Relaxed structures: CaCO3

In CaCO3, every Ca atom was replaced by Mg or Cd. Each began in the structure of CaCO3, and the atoms and the lattice relaxed within its symmetry.

CdCO3 (R-3c), held on the lattice of CaCO3, relaxed in PBEsol (VASP):
{"group": "R-3c", "cell": {"a": 5.007, "c": 16.855}, "sites": [["C", "6a", 0, 0, 0.25], ["Cd", "6b", 0, 0, 0], ["O", "18e", 0, 0.2595, 0.75]]}
